Relaxed structures from a DFT study of interstitial Al in Si2ON2 (Cmc21)

They can include metastable forms and reference structures, such as a clean host or a free molecule. Learned potentials proposed many of the starting structures, and made any amorphous part.

A periodic cell (AlN32O16Si32, charge -3), relaxed in DD-RSH-CAM:
81
Lattice="8.8846 -5.5009 0 -8.8846 -5.5009 0 0 -5.5009 -9.712" pbc="T T T"
Si -2.992 -12.964 -9.681
Si 2.839 -12.984 -9.683
Si -1.603 -10.268 -9.673
Si 7.227 -10.191 -9.687
Si -2.865 -7.484 -9.66
O -0.121 -15.225 -9.57
O 4.434 -12.727 -9.483
O -0.033 -9.995 -9.527
Si 2.882 -7.386 -9.547
N 2.465 -9.002 -9.061
N 1.539 -6.233 -9.125
N 2.425 -14.489 -8.947
N -2.002 -11.753 -8.922
N 1.948 -11.728 -8.943
N 6.934 -11.724 -8.912
N -2.475 -8.988 -8.904
N 6.274 -8.99 -8.919
Si -4.824 -12.188 -7.625
Si 1.678 -6.303 -7.376
Si 1.532 -11.826 -7.264
Si -6.051 -9.11 -7.273
Al 2.991 -9.117 -7.329
Si -1.635 -11.902 -7.248
Si -2.878 -9.104 -7.237
Si 5.983 -9.133 -7.216
Si -1.473 -6.369 -7.244
O -0.046 -12.118 -7.116
O -4.459 -9.129 -6.998
O 0.081 -6.663 -7.011
O 4.549 -9.649 -6.796
N 2.4 -13.104 -6.509
N -2.024 -10.392 -6.475
N 1.887 -10.375 -6.49
N -7.014 -10.286 -6.502
N -2.389 -7.627 -6.482
N -1.861 -4.872 -6.502
N 6.598 -7.73 -6.38
N 2.522 -7.53 -6.45
Si 1.54 -10.234 -4.861
Si -6.055 -7.458 -4.855
Si -1.613 -10.245 -4.817
Si -2.879 -7.479 -4.845
Si 2.866 -7.478 -4.814
Si 6.036 -7.534 -4.799
Si -1.558 -4.749 -4.826
Si 1.567 -4.713 -4.834
O -4.459 -7.204 -4.674
O -0.046 -9.977 -4.585
O 4.458 -7.296 -4.559
O -0.001 -4.495 -4.515
N 1.953 -11.712 -4.061
N -2.504 -8.981 -4.069
N 2.407 -8.96 -4.066
N -6.439 -8.949 -4.075
N -1.999 -6.238 -4.055
N 2.017 -6.197 -4.063
N -2.034 -11.728 -4.041
N 6.434 -9.015 -4.02
Si -2.904 -9.108 -2.397
Si 2.82 -9.11 -2.417
Si -7.347 -6.363 -2.389
Si -1.578 -6.406 -2.392
Si 7.252 -6.374 -2.387
Si 1.587 -6.346 -2.422
Si -2.896 -3.657 -2.38
Si 2.809 -3.545 -2.381
O -0.061 -12.083 -2.232
O 4.403 -9.387 -2.211
O -4.485 -9.327 -2.228
O 0.01 -6.621 -2.24
N 1.891 -10.322 -1.681
N 1.954 -4.869 -1.679
N -2.098 -10.415 -1.621
N -2.351 -7.699 -1.613
N 6.406 -7.661 -1.615
N -6.534 -7.611 -1.63
N 2.462 -7.607 -1.645
N -2.026 -4.919 -1.618
O -4.458 -6.989 -0.446
Si -7.459 -4.69 -0.031
Si 1.564 -4.714 -0.013

A periodic cell (AlN32O16Si32, charge -5), relaxed in DD-RSH-CAM:
81
Lattice="8.8846 -5.5009 0 -8.8846 -5.5009 0 0 -5.5009 -9.712" pbc="T T T"
Si 2.836 -13.027 -9.693
Si 1.665 -10.182 -9.686
Si 7.231 -10.183 -9.685
Si -2.826 -7.526 -9.693
O -0.061 -15.53 -9.558
O 0.072 -10.024 -9.564
O 4.447 -12.865 -9.54
N 2.251 -14.406 -8.969
N -6.944 -11.761 -9.009
N -1.93 -11.758 -9.009
N -2.239 -8.903 -8.969
N -2.51 -14.437 -8.931
N 2.081 -11.685 -8.945
N 6.811 -11.683 -8.944
N 2.526 -8.939 -8.932
Al -4.439 -11.043 -8.247
Si -1.553 -11.853 -7.333
Si 1.633 -11.916 -7.298
Si 2.881 -9.076 -7.293
Si 6.015 -9.075 -7.292
Si -1.623 -6.415 -7.298
Si 1.563 -6.353 -7.334
O 0.045 -12.158 -7.163
Si -5.826 -9.385 -7.245
Si -3.049 -9.382 -7.246
O -0.036 -6.658 -7.163
O 4.448 -9.358 -6.952
N -6.385 -7.673 -6.556
N -2.491 -7.673 -6.556
N -2.337 -13.147 -6.468
N -1.777 -10.373 -6.467
N 2.008 -10.389 -6.517
N 6.888 -10.388 -6.517
N 2.349 -7.647 -6.469
N 1.786 -4.873 -6.467
O -4.438 -9.192 -6.203
Si 1.635 -10.26 -4.853
Si -5.978 -7.542 -4.913
Si -2.898 -7.541 -4.912
Si 2.852 -7.465 -4.861
Si 6.044 -7.465 -4.861
Si -1.625 -4.758 -4.853
Si -1.496 -10.23 -4.832
Si 1.506 -4.73 -4.832
O 4.448 -7.193 -4.699
O 0.076 -9.985 -4.527
O -4.438 -7.173 -4.545
O -0.066 -4.485 -4.525
N 2.018 -11.754 -4.108
N -1.965 -11.718 -4.063
N -6.497 -8.967 -4.074
N -2.377 -8.966 -4.074
N 2.502 -8.973 -4.091
N 6.394 -8.972 -4.091
N -2.008 -6.252 -4.108
N 1.975 -6.218 -4.063
O -4.437 -9.457 -2.378
Si -2.869 -9.082 -2.432
Si 2.861 -9.102 -2.418
Si -7.254 -6.383 -2.427
Si -1.621 -6.382 -2.425
Si 1.571 -6.343 -2.406
Si 7.324 -6.342 -2.406
Si -2.852 -3.601 -2.418
Si 2.88 -3.582 -2.433
O 0.023 -12.124 -2.243
O 4.447 -9.308 -2.248
O -0.013 -6.623 -2.244
N -2.005 -10.357 -1.655
N 1.952 -10.352 -1.697
N -6.337 -7.599 -1.676
N -2.537 -7.599 -1.674
N 2.465 -7.599 -1.676
N 6.429 -7.598 -1.676
N -1.943 -4.851 -1.697
N 2.017 -4.858 -1.656
O -4.443 -5.929 -0.332
Si -5.563 -7.374 -0.009
Si -3.307 -7.378 -0.003
Si -7.344 -4.741 -0.004
Si -1.529 -4.739 -0.004

A periodic cell (AlN32O16Si32, charge -4, net moment 1 μB), relaxed in DD-RSH-CAM:
81
Lattice="8.8846 -5.5009 0 -8.8846 -5.5009 0 0 -5.5009 -9.712" pbc="T T T"
Si 2.845 -13.003 -9.69
Si -7.303 -10.25 -9.697
Si -1.57 -10.248 -9.698
Si 1.627 -10.182 -9.687
Si 7.27 -10.181 -9.686
Si -2.833 -7.501 -9.691
O -0.016 -15.523 -9.53
O 4.448 -12.809 -9.526
O 0.029 -10.021 -9.536
N -6.855 -11.743 -8.966
N -2.02 -11.739 -8.966
N -2.486 -14.443 -8.933
N 2.348 -14.425 -8.937
N 2.042 -11.692 -8.946
N 6.852 -11.689 -8.946
N -2.333 -8.921 -8.938
N 2.5 -8.945 -8.933
Al -4.435 -11.127 -8.32
Si -1.572 -11.874 -7.319
Si 1.612 -11.898 -7.293
Si -5.832 -9.297 -7.259
Si -3.045 -9.297 -7.262
Si 2.883 -9.086 -7.297
Si 6.012 -9.084 -7.296
Si -1.603 -6.397 -7.293
Si 1.581 -6.375 -7.318
O 0.023 -12.135 -7.156
O -0.014 -6.635 -7.154
O 4.448 -9.384 -6.972
N -2.355 -13.158 -6.463
N 2.465 -13.165 -6.545
N -1.89 -10.392 -6.484
N 2.004 -10.387 -6.515
N 6.892 -10.385 -6.516
N -2.458 -7.664 -6.547
N 2.366 -7.658 -6.463
N 1.899 -4.893 -6.484
O -4.439 -9.096 -6.317
Si 1.612 -10.253 -4.856
Si -5.989 -7.514 -4.9
Si -2.887 -7.513 -4.9
Si -1.602 -4.752 -4.856
Si -1.538 -10.232 -4.847
Si 2.854 -7.479 -4.85
Si 6.042 -7.477 -4.849
Si 1.548 -4.732 -4.847
O 4.448 -7.217 -4.684
O 0.041 -9.985 -4.594
O -4.438 -7.153 -4.571
O -0.03 -4.486 -4.593
N -1.974 -11.719 -4.061
N 2.002 -11.742 -4.099
N -6.468 -8.967 -4.085
N -2.407 -8.966 -4.085
N 2.475 -8.975 -4.078
N 6.421 -8.975 -4.078
N -1.994 -6.241 -4.099
N 1.985 -6.219 -4.061
O -4.437 -9.478 -2.373
Si -2.871 -9.094 -2.433
Si 2.86 -9.106 -2.412
Si -7.255 -6.384 -2.415
Si -1.621 -6.383 -2.416
Si 1.565 -6.345 -2.404
Si 7.329 -6.344 -2.404
Si -2.849 -3.604 -2.412
Si 2.882 -3.595 -2.433
O 0.026 -12.123 -2.234
O 4.448 -9.296 -2.25
O -0.016 -6.622 -2.236
N -1.984 -10.356 -1.653
N 1.967 -10.358 -1.675
N -6.35 -7.614 -1.676
N -2.525 -7.614 -1.676
N 2.451 -7.607 -1.658
N 6.442 -7.605 -1.659
N -1.956 -4.856 -1.676
N 1.996 -4.857 -1.654
O -4.44 -5.98 -0.382
Si -5.556 -7.434 -0.027
Si -3.318 -7.435 -0.025

A periodic cell (AlN32O16Si32, charge +1), relaxed in HSE06:
81
Lattice="8.8846 -5.5009 0 -8.8846 -5.5009 0 0 -5.5009 -9.712" pbc="T T T"
Si -2.838 -12.971 -9.698
Si 2.864 -7.474 -9.7
O 0.026 -15.359 -9.491
O 4.456 -12.628 -9.519
O 0.004 -9.86 -9.485
O -4.43 -12.864 -9.36
N 2.506 -14.419 -8.973
N -6.899 -11.679 -8.964
N -1.961 -11.674 -8.963
N 1.957 -11.675 -8.957
N 6.954 -11.671 -8.956
N -2.475 -8.915 -8.972
N -2.409 -14.438 -8.937
N 2.439 -8.941 -8.938
Si -1.565 -11.821 -7.287
Si 1.578 -11.816 -7.284
Si -6.01 -9.059 -7.279
Si -2.847 -9.055 -7.28
Si 2.883 -9.078 -7.286
Si 6.029 -9.074 -7.286
Si -1.551 -6.312 -7.284
Si 1.591 -6.323 -7.287
O 0.006 -12.14 -7.059
O -4.429 -9.383 -7.092
O 4.456 -9.408 -7.071
O 0.02 -6.638 -7.058
N -2.493 -13.057 -6.537
N 2.499 -13.06 -6.532
N -6.92 -10.31 -6.538
N -1.936 -10.306 -6.539
N 1.963 -10.317 -6.526
N 6.949 -10.313 -6.528
N -2.475 -7.555 -6.532
N 2.518 -7.56 -6.538
Si -1.552 -10.15 -4.867
Si 1.582 -10.165 -4.865
Si -6 -7.41 -4.862
Si -2.859 -7.406 -4.861
Si 2.887 -7.393 -4.872
Si 6.025 -7.39 -4.87
Si -1.555 -4.662 -4.867
Si 1.58 -4.653 -4.866
O 0.017 -9.832 -4.616
O -4.43 -7.09 -4.625
O 4.455 -7.076 -4.607
O 0.011 -4.333 -4.617
N -1.924 -11.66 -4.112
N 1.974 -11.664 -4.101
N -6.382 -8.915 -4.105
N -2.475 -8.911 -4.106
N 2.507 -8.909 -4.124
N 6.409 -8.906 -4.123
N -1.95 -6.158 -4.099
N 1.95 -6.164 -4.111
Si 2.841 -9.016 -2.468
Si -2.81 -3.511 -2.468
Si -2.863 -9.07 -2.439
Si -7.276 -6.319 -2.435
Si -1.583 -6.319 -2.434
Si 1.558 -6.295 -2.445
Si 7.351 -6.291 -2.445
Si 2.89 -3.572 -2.438
O 0.036 -12.106 -2.18
O -4.429 -9.412 -2.201
O 4.458 -9.306 -2.172
O -0.012 -6.612 -2.182
N -1.927 -10.299 -1.679
N 2.008 -10.302 -1.675
N -6.355 -7.559 -1.671
N -2.507 -7.556 -1.669
N 2.471 -7.543 -1.682
N 6.44 -7.539 -1.681
N -1.976 -4.797 -1.677
N 1.953 -4.802 -1.68
Al -4.429 -4.884 -0.303
Si 2.867 -7.391 -0.017
Si -7.309 -4.676 -0.008
Si -1.548 -4.673 -0.009
Si 1.572 -4.678 -0.009
Si 7.341 -4.674 -0.009
Si -2.84 -1.888 -0.015

A periodic cell (AlN32O16Si32, charge +2, atomic moments summing to 0.5 μB), relaxed in r2SCAN:
81
Lattice="8.8846 -5.5009 0 -8.8846 -5.5009 0 0 -5.5009 -9.712" pbc="T T T"
O -4.415 -12.539 -9.455
O 4.389 -12.539 -9.456
O -0.013 -9.809 -9.534
O -0.013 -15.455 -9.414
N -2.502 -14.442 -8.968
N 2.475 -14.441 -8.969
N -6.92 -11.696 -8.955
N -1.764 -11.737 -9.049
N 1.737 -11.738 -9.05
N 6.893 -11.695 -8.955
N -2.562 -8.931 -8.967
N 2.535 -8.931 -8.967
Si -1.598 -11.831 -7.262
Si 1.57 -11.831 -7.263
Si -6.026 -9.092 -7.287
Si -2.895 -9.064 -7.28
Si 2.867 -9.064 -7.28
Si 5.998 -9.092 -7.287
Si -1.583 -6.328 -7.29
Si 1.554 -6.328 -7.29
O -0.014 -12.209 -7.115
O -0.014 -6.662 -7.061
O -4.458 -9.416 -7.041
O 4.43 -9.416 -7.041
N -2.546 -13.057 -6.557
N 2.518 -13.056 -6.557
N -1.949 -10.318 -6.563
N 1.922 -10.318 -6.564
N -6.968 -10.314 -6.534
N 6.94 -10.314 -6.534
N -2.506 -7.566 -6.533
N 2.478 -7.565 -6.533
Si -1.584 -10.178 -4.872
Si 1.558 -10.178 -4.872
Si -5.989 -7.407 -4.869
Si -2.857 -7.418 -4.861
Si 2.831 -7.418 -4.862
Si 5.963 -7.407 -4.869
Si -1.575 -4.641 -4.865
Si 1.548 -4.641 -4.865
O -0.013 -9.861 -4.643
O -4.422 -7.066 -4.605
O 4.396 -7.066 -4.605
O -0.014 -4.285 -4.596
N -1.968 -11.685 -4.123
N 1.941 -11.685 -4.123
N -6.363 -8.926 -4.126
N -2.494 -8.932 -4.117
N 2.468 -8.931 -4.117
N 6.335 -8.927 -4.125
N -1.889 -6.182 -4.108
N 1.862 -6.183 -4.109
Si -2.851 -9.098 -2.451
Si 2.823 -9.097 -2.451
Si -7.332 -6.342 -2.451
Si 7.305 -6.343 -2.451
Si -2.932 -3.545 -2.456
Si 2.904 -3.545 -2.457
Si -1.629 -6.281 -2.437
Si 1.601 -6.281 -2.439
O -0.014 -12.202 -2.212
O -4.421 -9.382 -2.175
O 4.393 -9.381 -2.174
O -0.014 -6.555 -1.908
N -1.927 -10.327 -1.686
N 1.9 -10.327 -1.687
N -6.368 -7.553 -1.682
N -2.467 -7.576 -1.683
N 2.439 -7.575 -1.684
N 6.342 -7.553 -1.681
N -2.001 -4.787 -1.691
N 1.974 -4.787 -1.692
Si -2.893 -7.459 -0.029
Si 2.867 -7.459 -0.03
Al -0.013 -7.172 -0.001
Si -7.319 -4.712 -0.008
Si 7.293 -4.712 -0.008
Si -1.604 -4.585 -0.043
Si 1.578 -4.585 -0.043
Si -2.92 -1.903 -0.012
Si 2.894 -1.903 -0.012

A periodic cell (AlN32O16Si32, atomic moments summing to 0.5 μB), relaxed in r2SCAN:
81
Lattice="8.8846 -5.5009 0 -8.8846 -5.5009 0 0 -5.5009 -9.712" pbc="T T T"
Si -2.817 -12.965 -9.706
Si -7.26 -10.181 -9.707
Si 7.363 -10.206 -9.696
Si -2.807 -7.467 -9.699
Si 2.905 -7.444 -9.707
O 0.047 -15.363 -9.459
O -4.396 -12.655 -9.462
O 4.506 -12.66 -9.466
N 1.966 -11.705 -9.054
N 2.565 -14.455 -8.952
N -6.891 -11.695 -8.954
N -2.473 -14.479 -8.937
N -1.887 -11.72 -8.943
N 6.995 -11.719 -8.942
N -2.392 -8.974 -8.938
N 2.48 -8.951 -8.949
Al 1.56 -11.959 -7.306
Si -1.542 -11.944 -7.267
Si -5.897 -9.095 -7.277
Si -2.804 -9.114 -7.281
Si 2.892 -9.082 -7.288
Si 5.99 -9.125 -7.272
Si -1.536 -6.326 -7.266
Si 1.641 -6.295 -7.276
Si 0.111 -9.376 -7.167
O -4.334 -9.549 -7.065
O 4.42 -9.524 -7.034
O 0.054 -6.479 -6.993
O -0.057 -12.39 -6.9
N -1.802 -10.353 -6.5
N -6.838 -10.316 -6.52
N 6.922 -10.341 -6.506
N 1.799 -10.231 -6.511
N -6.165 -7.607 -6.512
N -2.44 -7.607 -6.52
N 2.566 -7.561 -6.54
N 6.278 -7.588 -6.533
Si -5.895 -7.469 -4.859
Si 2.887 -7.438 -4.85
Si -1.517 -4.697 -4.852
Si 1.629 -4.672 -4.862
Si -1.539 -10.251 -4.777
Si 1.628 -10.222 -4.785
Si -2.785 -7.459 -4.834
Si 6.005 -7.481 -4.838
O 0.052 -4.33 -4.639
O 0.04 -9.977 -4.5
O -4.337 -7.127 -4.521
O 4.451 -7.137 -4.544
N -1.944 -11.753 -4.078
N 2.052 -11.726 -4.097
N -6.305 -8.961 -4.096
N -2.428 -8.976 -4.082
N 2.524 -8.952 -4.096
N 6.414 -8.982 -4.094
N -1.837 -6.228 -4.108
N 1.953 -6.205 -4.122
Si -2.791 -9.122 -2.405
Si 2.901 -9.104 -2.424
Si -7.25 -6.371 -2.428
Si -1.511 -6.368 -2.426
Si 7.362 -6.398 -2.411
Si 1.64 -6.348 -2.438
Si -2.85 -3.634 -2.425
Si 2.958 -3.598 -2.439
O 0.058 -12.21 -2.221
O -4.359 -9.408 -2.166
O 4.464 -9.437 -2.19
O 0.065 -6.635 -2.162
N -1.885 -10.382 -1.659
N 1.975 -10.351 -1.675
N -6.327 -7.601 -1.666
N -2.4 -7.626 -1.654
N 2.553 -7.601 -1.691
N 6.45 -7.638 -1.655
N -2 -4.906 -1.674
N 2.084 -4.858 -1.72
O 0.048 -4.337 -0.16
Si 1.629 -4.723 -0.077
Si 2.914 -7.435 -0.013
Si -1.518 -4.725 -0.038

A periodic cell (AlN32O16Si32, charge -2, atomic moments summing to 0.5 μB), relaxed in r2SCAN:
81
Lattice="8.8846 -5.5009 0 -8.8846 -5.5009 0 0 -5.5009 -9.712" pbc="T T T"
Si 2.807 -12.934 -9.686
Si -2.892 -12.834 -9.662
Si -7.367 -10.193 -9.696
Si -1.54 -10.104 -9.682
Si 7.26 -10.091 -9.689
Si -2.912 -7.37 -9.671
O -0.047 -15.307 -9.507
O 4.391 -12.82 -9.351
O 0.016 -9.747 -9.397
O -4.357 -12.368 -9.232
N 2.415 -14.44 -8.932
N -2.361 -14.281 -8.857
N -7.058 -11.666 -8.927
N 1.824 -11.735 -8.939
N -1.854 -11.621 -8.95
N 6.882 -11.606 -8.929
N 2.559 -9.035 -8.925
N -2.454 -8.866 -8.928
Si -1.561 -11.75 -7.263
Si -6.053 -9.083 -7.271
Si -2.896 -9.017 -7.277
Si -1.621 -6.252 -7.259
Si 1.516 -6.295 -7.283
Si 1.565 -11.829 -7.246
Si 2.864 -9.055 -7.249
Si 6.03 -8.966 -7.24
O -4.462 -9.388 -7.059
O 4.454 -9.269 -6.971
O -0.065 -6.597 -6.972
O -0.01 -12.083 -6.925
N 2.478 -13.075 -6.503
N -2.494 -12.967 -6.479
N -6.964 -10.311 -6.486
N 1.993 -10.325 -6.511
N -1.95 -10.238 -6.515
N 6.896 -10.246 -6.493
N 2.418 -7.56 -6.513
N -2.563 -7.491 -6.53
Si 1.607 -10.164 -4.854
Si -1.544 -10.081 -4.851
Si -6.065 -7.465 -4.802
Si -2.893 -7.355 -4.848
Si 2.82 -7.392 -4.849
Si 5.98 -7.316 -4.824
Si -1.623 -4.592 -4.824
Si 1.542 -4.64 -4.807
O 0.04 -9.83 -4.648
O -4.476 -7.132 -4.602
O 4.394 -7.037 -4.624
O -0.05 -4.34 -4.604
N 1.924 -11.658 -4.118
N -1.997 -11.567 -4.072
N 2.509 -8.913 -4.088
N -2.299 -8.766 -4.089
N 6.371 -8.825 -4.063
N 1.867 -6.19 -4.093
N -2.06 -6.068 -4.067
N -6.487 -8.916 -4.041
O -4.383 -9.554 -2.913
Si -2.91 -9.024 -2.482
Si 2.838 -9.051 -2.402
Si -7.334 -6.31 -2.446
Si -1.652 -6.289 -2.41
Si 1.47 -6.32 -2.426
Si 7.269 -6.236 -2.4
Si -2.887 -3.506 -2.391
Si 2.985 -3.588 -2.279
O -0.048 -12.079 -2.198
O 4.426 -9.354 -2.161
O -0.1 -6.736 -2.213
N -6.377 -7.498 -1.791
N 1.906 -10.287 -1.672
N -1.98 -10.226 -1.654
N -2.621 -7.506 -1.658
N 2.451 -7.537 -1.658
N 1.709 -4.79 -1.732
N 6.337 -7.483 -1.641
N -1.939 -4.749 -1.647
Si 4.102 -4.348 -0.297
Si 1.545 -4.703 -0.014
Al 2.955 -1.88 -0.047
